Relaxed structures: PbCd5S6

One point defect at a time was put into PbCd5S6: S vacancy (site 4 of 6); Cd vacancy (site 3 of 5); S interstitial. The perfect cell has 24 atoms. Its lattice was held, and the atoms relaxed.

PbCd5S6 (Pm), relaxed in r2SCAN:
{"group": "Pm", "cell": {"a": 7.094, "b": 4.203, "c": 10.63, "beta": 92.97}, "sites": [["Cd", "1a", 0.0248, 0, 0.0035], ["Cd", "1a", 0.6624, 0, 0.6553], ["Cd", "1b", 0.1595, 0.5, 0.6932], ["Cd", "1b", 0.5399, 0.5, 0.9804], ["Cd", "1b", 0.8087, 0.5, 0.3333], ["Pb", "1a", 0.2761, 0, 0.3185], ["S", "1a", 0.379, 0, 0.0508], ["S", "1a", 0.6435, 0, 0.413], ["S", "1a", 0.9925, 0, 0.7636], ["S", "1b", 0.131, 0.5, 0.4531], ["S", "1b", 0.513, 0.5, 0.7395], ["S", "1b", 0.8698, 0.5, 0.0958]]}

PbCd5S6 (Pm), relaxed in PBEsol:
{"group": "Pm", "cell": {"a": 7.035, "b": 4.167, "c": 10.52, "beta": 93.03}, "sites": [["Cd", "1a", 0.0239, 0, 0.0043], ["Cd", "1a", 0.6625, 0, 0.655], ["Cd", "1b", 0.1593, 0.5, 0.6935], ["Cd", "1b", 0.5389, 0.5, 0.9801], ["Cd", "1b", 0.8098, 0.5, 0.3334], ["Pb", "1a", 0.2763, 0, 0.3176], ["S", "1a", 0.3786, 0, 0.0513], ["S", "1a", 0.6451, 0, 0.4128], ["S", "1a", 0.9925, 0, 0.7639], ["S", "1b", 0.1318, 0.5, 0.4533], ["S", "1b", 0.513, 0.5, 0.7393], ["S", "1b", 0.8684, 0.5, 0.0955]]}

A neutral S vacancy (site 4 of 6) in PbCd5S6 (Pm), 24-atom cell, relaxed in r2SCAN:
23
Lattice="-7.0915 4.2032 0.1884 7.0915 4.2032 -0.1884 0.269 4.2032 -10.6263" pbc="T T T"
Cd -6.596 8.406 -10.439
S 3.033 8.406 -10.088
S -4.092 8.406 -9.899
S -0.523 6.392 -9.656
S -0.523 10.421 -9.656
Cd 5.95 6.302 -7.284
Pb 1.965 8.406 -7.325
Pb 2.139 4.203 -7.204
Cd -1.141 6.308 -7.096
S -2.487 4.203 -6.283
S -2.327 8.406 -6.165
S 1.035 6.267 -5.685
S -6.056 6.343 -5.496
Cd -3.041 4.203 -3.799
Cd -2.105 8.406 -3.587
Cd 1.073 2.55 -3.066
Cd 1.073 5.856 -3.066
S 3.688 6.235 -2.836
S -3.404 6.374 -2.647
S 0.207 8.406 -2.554
Cd 0.398 4.203 -0.497
Cd -3.162 2.128 -0.056
Cd -3.162 6.279 -0.056

A neutral S vacancy (site 4 of 6) in PbCd5S6 (Pm), 24-atom cell, relaxed in PBEsol:
23
Lattice="-7.0322 4.167 0.1902 7.0322 4.167 -0.1902 0.2724 4.167 -10.5166" pbc="T T T"
Cd -6.545 8.334 -10.326
S 3.019 8.334 -9.98
S -4.059 8.334 -9.783
S -0.515 6.344 -9.565
S -0.515 10.324 -9.565
Pb 1.946 8.334 -7.256
Cd 5.916 6.244 -7.212
Pb 2.121 4.167 -7.137
Cd -1.117 6.256 -7.021
S -2.448 4.167 -6.23
S -2.297 8.334 -6.103
S 1.036 6.221 -5.617
S -5.996 6.28 -5.426
Cd -3 4.167 -3.77
Cd -2.093 8.334 -3.549
Cd 1.061 2.533 -3.023
Cd 1.061 5.801 -3.023
S 3.65 6.182 -2.81
S -3.383 6.319 -2.62
S 0.204 8.334 -2.531
Cd 0.397 4.167 -0.485
Cd -3.14 2.113 -0.057
Cd -3.14 6.221 -0.057

A neutral Cd vacancy (site 3 of 5) in PbCd5S6 (Pm), 24-atom cell, relaxed in r2SCAN:
23
Lattice="-7.0915 4.2032 0.1884 7.0915 4.2032 -0.1884 0.269 4.2032 -10.6263" pbc="T T T"
Cd 0.207 8.52 -10.581
Cd 0.207 12.496 -10.581
S 2.665 8.362 -9.87
S -1.108 10.508 -9.803
S -0.875 6.305 -9.691
S -4.427 8.451 -9.682
Cd -1.106 10.508 -7.354
Pb 2.495 8.481 -7.263
Cd -1.042 6.305 -7.175
Pb -4.597 8.332 -7.074
S -2.096 4.188 -6.115
S 1.345 6.305 -6.125
S -2.096 8.421 -6.115
S -5.962 6.305 -5.852
Cd -2.317 4.246 -3.44
Cd 1.24 6.305 -3.405
Cd -2.317 8.363 -3.44
Cd 1.302 2.102 -3.337
S 3.677 6.305 -2.72
S 0.084 4.204 -2.57
S -3.396 6.305 -2.588
S 0.084 8.406 -2.57
Cd 3.519 6.305 -0.099

A neutral Cd vacancy (site 3 of 5) in PbCd5S6 (Pm), 24-atom cell, relaxed in PBEsol:
23
Lattice="-7.0322 4.167 0.1902 7.0322 4.167 -0.1902 0.2724 4.167 -10.5166" pbc="T T T"
Cd 3.748 10.417 -10.605
Cd 0.209 8.455 -10.462
Cd 0.209 12.38 -10.462
S 2.648 8.275 -9.784
S -1.144 10.417 -9.733
S -0.867 6.25 -9.597
S -4.384 8.393 -9.594
Cd -1.095 10.417 -7.299
Pb 2.488 8.414 -7.184
Cd -1.018 6.25 -7.099
Pb -4.544 8.253 -6.994
S 1.343 6.25 -6.054
S -2.051 4.147 -6.044
S -2.051 8.354 -6.044
S -5.931 6.25 -5.785
Cd -2.295 4.21 -3.406
Cd 1.233 6.25 -3.37
Cd -2.295 8.29 -3.406
Cd 1.294 2.083 -3.311
S 3.65 6.25 -2.689
S 0.084 4.166 -2.54
S -3.363 6.25 -2.539
S 0.084 8.335 -2.54

A neutral S interstitial in PbCd5S6 (Pm), 24-atom cell, relaxed in r2SCAN:
25
Lattice="-7.0915 4.2032 0.1884 7.0915 4.2032 -0.1884 0.269 4.2032 -10.6263" pbc="T T T"
S 3.006 8.406 -10.442
Cd -6.587 8.406 -10.205
S -4.05 8.406 -9.937
S -0.603 6.347 -9.515
S -0.603 10.466 -9.515
Pb 2.334 8.406 -7.557
Pb 2.395 4.203 -7.292
Cd 6.058 6.296 -7.179
Cd -1.033 6.314 -6.991
S -2.311 4.203 -6.286
S -2.208 8.406 -6.09
S 1.141 6.045 -5.715
S -5.951 6.565 -5.526
S 1.179 8.406 -5.278
Cd -2.49 4.203 -3.732
Cd 4.771 4.203 -3.696
Cd 1.143 2.099 -3.086
Cd 1.143 6.307 -3.086
S 3.664 6.32 -2.869
S -3.428 6.29 -2.681
S -0.162 4.203 -2.511
S -0.085 8.406 -2.253
Cd -3.125 2.134 -0.149
Cd -3.125 6.273 -0.149
Cd 0.205 4.203 -0.011

A neutral S interstitial in PbCd5S6 (Pm), 24-atom cell, relaxed in PBEsol:
25
Lattice="-7.0322 4.167 0.1902 7.0322 4.167 -0.1902 0.2724 4.167 -10.5166" pbc="T T T"
S 2.942 8.334 -10.354
Cd -6.549 8.334 -10.093
S -4.034 8.334 -9.802
S -0.605 6.296 -9.423
S -0.605 10.372 -9.423
Pb 2.252 8.334 -7.552
Cd 6.1 6.277 -7.09
Pb -4.49 8.334 -6.984
Cd -0.932 6.224 -6.9
S -2.295 4.167 -6.308
S -2.007 8.334 -5.973
S 1.244 6.003 -5.653
S -5.788 6.497 -5.462
S 1.352 8.334 -5.143
Cd -2.799 4.167 -3.817
Cd 4.759 4.167 -3.62
Cd 1.081 2.162 -3.03
Cd 1.081 6.172 -3.03
S 3.588 6.235 -2.818
S -3.444 6.266 -2.628
S -0.333 4.167 -2.534
S -0.044 8.334 -2.241
Cd -3.119 2.122 -0.124
Cd 0.15 4.167 -0.073
Cd -3.119 6.212 -0.124
